Relaxed structures: LuVO4

In LuVO4, one V atom in 4 was replaced by Y or Rh. All runs used one cell of 24 atoms, in which the atoms and the lattice relaxed.

Y substituting for V in LuVO4 (C2/c), 1 in 4, spin-polarized, relaxed in HSE06:
24
Lattice="-3.7266 -5.499 0.0444 3.7266 -5.499 -0.0444 0.0246 0 7.1412" pbc="T T T"
O 1.173 -6.062 0.413
O 0.501 -3.228 0.488
Lu 2.798 -4.175 0.859
V -0.929 -4.099 0.904
O 1.369 -8.727 1.275
O -3.03 -6.062 1.394
O -0.564 -5.034 2.297
O -1.197 -7.812 2.534
Lu 0.974 -6.751 2.554
O 2.34 -5.146 2.685
V -2.637 -6.882 2.805
O -0.225 -2.386 3.129
O 0.988 -8.539 3.949
O -2.441 -5.877 4.205
Y -0.916 -9.584 4.474
Lu -0.916 -4.184 4.474
O 0.609 -5.877 4.744
O 0.906 -3.04 4.955
O 2.119 -7.885 5.776
V 0.805 -6.882 6.144
O 3.28 -5.146 6.175
O -0.636 -7.812 6.414
Lu -2.807 -6.751 6.395
O -1.268 -5.034 6.652

Y substituting for V in LuVO4 (C2/c), 1 in 4, spin-polarized, relaxed in PBEsol:
24
Lattice="-3.655 -5.4476 0.0548 3.655 -5.4476 -0.0548 0.0037 0 7.1113" pbc="T T T"
O 1.133 -5.993 0.44
O 0.557 -3.217 0.489
Lu 2.742 -4.123 0.848
V -0.913 -4.076 0.903
O 1.272 -8.665 1.262
O -2.959 -5.993 1.365
O -0.55 -5.001 2.313
O -1.179 -7.757 2.515
Lu 0.971 -6.762 2.587
O 2.302 -5.121 2.652
V -2.632 -6.825 2.795
O -0.408 -2.321 2.988
O 0.94 -8.413 4.059
O -2.448 -5.793 4.188
Y -0.911 -9.481 4.458
Lu -0.911 -4.103 4.458
O 0.625 -5.793 4.729
O 0.892 -2.965 4.802
O -1.415 -2.321 5.929
V 0.809 -6.825 6.122
O 3.185 -5.121 6.155
Lu 0.861 -1.314 6.274
O -0.644 -7.757 6.402
O -1.273 -5.001 6.604

Y substituting for V in LuVO4 (C2/c), 1 in 4, spin-polarized, relaxed in r2SCAN:
24
Lattice="-3.6883 -5.4827 0.0511 3.6883 -5.4827 -0.0511 0.0114 0 7.1382" pbc="T T T"
O 1.148 -6.04 0.438
O 0.533 -3.23 0.488
V -0.921 -4.103 0.905
Lu 2.768 -4.148 0.854
O 1.314 -8.713 1.271
O -2.989 -6.04 1.372
O -0.562 -5.034 2.315
O -1.179 -7.796 2.536
Lu 0.987 -6.765 2.577
O 2.327 -5.141 2.665
V -2.628 -6.858 2.8
O -0.317 -2.363 3.065
O 0.971 -8.484 4.018
O -2.453 -5.839 4.207
Y -0.915 -9.558 4.474
Lu -0.915 -4.161 4.474
O 0.623 -5.839 4.741
O 0.887 -3.001 4.879
O -1.512 -2.363 5.883
V 0.798 -6.858 6.148
O 3.22 -5.141 6.181
Lu 0.871 -1.283 6.32
O -0.65 -7.796 6.413
O -1.268 -5.034 6.633

Y substituting for V in LuVO4 (C2/c), 1 in 4, spin-polarized, relaxed in r2SCAN+D3(BJ)-ATM:
24
Lattice="-3.6743 -5.4703 0.0522 3.6743 -5.4703 -0.0522 0.009 0 7.1246" pbc="T T T"
O 1.14 -6.026 0.44
O 0.537 -3.225 0.488
V -0.917 -4.096 0.904
Lu 2.757 -4.134 0.851
O 1.302 -8.695 1.267
O -2.975 -6.026 1.367
O -0.561 -5.026 2.314
O -1.173 -7.779 2.533
Lu 0.987 -6.756 2.575
O 2.322 -5.131 2.657
V -2.622 -6.842 2.795
O -0.332 -2.356 3.049
O 0.966 -8.457 4.027
O -2.453 -5.82 4.2
Y -0.913 -9.539 4.466
Lu -0.913 -4.153 4.466
O 0.627 -5.82 4.732
O 0.883 -2.986 4.852
O -1.494 -2.356 5.883
V 0.796 -6.842 6.136
O 3.201 -5.131 6.17
Lu 0.861 -1.285 6.304
O -0.653 -7.779 6.399
O -1.265 -5.026 6.618

Rh substituting for V in LuVO4 (C2/c), 1 in 4, relaxed in HSE06:
24
Lattice="-3.4725 -5.5012 -0.0192 3.4725 -5.5012 0.0192 0.1506 0 7.1694" pbc="T T T"
O 0.541 -3.26 0.525
O 1.235 -6.024 0.58
Lu -0.849 -9.605 0.891
V -0.849 -4.18 0.891
O -2.933 -6.024 1.203
O 1.233 -8.761 1.277
O -1.194 -7.724 2.31
O -0.5 -5.03 2.345
Lu 0.887 -6.903 2.697
V 0.885 -1.325 2.682
O 2.238 -5.062 2.876
O -0.489 -2.258 3.063
O 0.611 -8.692 4.135
O -2.336 -5.864 4.114
Rh 2.699 -4.369 4.495
Lu -0.774 -4.09 4.476
O 0.788 -5.864 4.838
O 1.314 -3.191 4.837
O -1.059 -2.258 5.89
O 3.159 -5.062 6.115
Lu -2.435 -6.903 6.255
V 1.039 -6.826 6.29
O -0.354 -7.724 6.642
O -1.048 -5.03 6.607

Rh substituting for V in LuVO4 (C2/c), 1 in 4, relaxed in PBEsol:
24
Lattice="-3.4113 -5.4109 -0.0486 3.4113 -5.4109 0.0486 0.208 0 7.2563" pbc="T T T"
O 0.524 -3.211 0.543
O 1.171 -5.904 0.662
Lu -0.827 -9.447 0.895
V -0.827 -4.198 0.895
O -2.824 -5.904 1.128
O 1.233 -8.622 1.296
O -1.148 -7.612 2.322
O -0.524 -4.99 2.438
V -2.508 -6.649 2.653
Lu 0.904 -6.796 2.756
O 2.255 -4.982 2.874
O -0.441 -2.225 3.082
O 0.631 -8.53 4.188
O -2.35 -5.723 4.192
Lu -0.723 -4.005 4.523
Rh 2.689 -4.379 4.572
O 0.905 -5.723 4.854
O 1.335 -3.119 4.907
O -1.004 -2.225 5.964
Lu -2.349 -6.796 6.29
O 3.122 -4.982 6.269
V 1.063 -6.649 6.393
O -0.922 -4.99 6.608
O -0.298 -7.612 6.724

Rh substituting for V in LuVO4 (C2/c), 1 in 4, relaxed in r2SCAN:
24
Lattice="-3.4532 -5.4605 -0.0303 3.4532 -5.4605 0.0303 0.1724 0 7.211" pbc="T T T"
O 0.54 -3.234 0.534
O 1.204 -5.966 0.62
Lu -0.842 -9.533 0.894
V -0.842 -4.184 0.894
O -2.887 -5.966 1.168
O 1.229 -8.694 1.284
O -1.171 -7.679 2.318
O -0.512 -5.012 2.393
Lu 0.894 -6.853 2.722
V -2.559 -6.751 2.662
O 2.254 -5.034 2.869
O -0.477 -2.246 3.07
O 0.627 -8.61 4.167
O -2.344 -5.801 4.156
Rh 2.698 -4.368 4.53
Lu -0.756 -4.053 4.499
O 0.833 -5.801 4.843
O 1.315 -3.15 4.862
O -1.034 -2.246 5.928
O 3.142 -5.034 6.191
Lu -2.405 -6.853 6.277
V 1.048 -6.751 6.336
O -0.999 -5.012 6.606
O -0.34 -7.679 6.68

Rh substituting for V in LuVO4 (C2/c), 1 in 4, relaxed in r2SCAN+D3(BJ)-ATM:
24
Lattice="-3.4438 -5.4432 -0.0325 3.4438 -5.4432 0.0325 0.1765 0 7.2053" pbc="T T T"
O 0.538 -3.224 0.534
O 1.196 -5.945 0.625
Lu -0.839 -9.501 0.893
V -0.839 -4.178 0.893
O -2.874 -5.945 1.16
O 1.228 -8.667 1.283
O -1.167 -7.658 2.316
O -0.513 -5 2.396
Lu 0.893 -6.833 2.722
V -2.55 -6.725 2.657
O 2.254 -5.02 2.865
O -0.473 -2.24 3.065
O 0.628 -8.58 4.166
O -2.342 -5.778 4.155
Rh 2.693 -4.359 4.528
Lu -0.751 -4.04 4.495
O 0.841 -5.778 4.835
O 1.314 -3.137 4.857
O -1.028 -2.24 5.926
O 3.132 -5.02 6.191
Lu -2.394 -6.833 6.268
V 1.049 -6.725 6.333
O -0.988 -5 6.594
O -0.334 -7.658 6.675
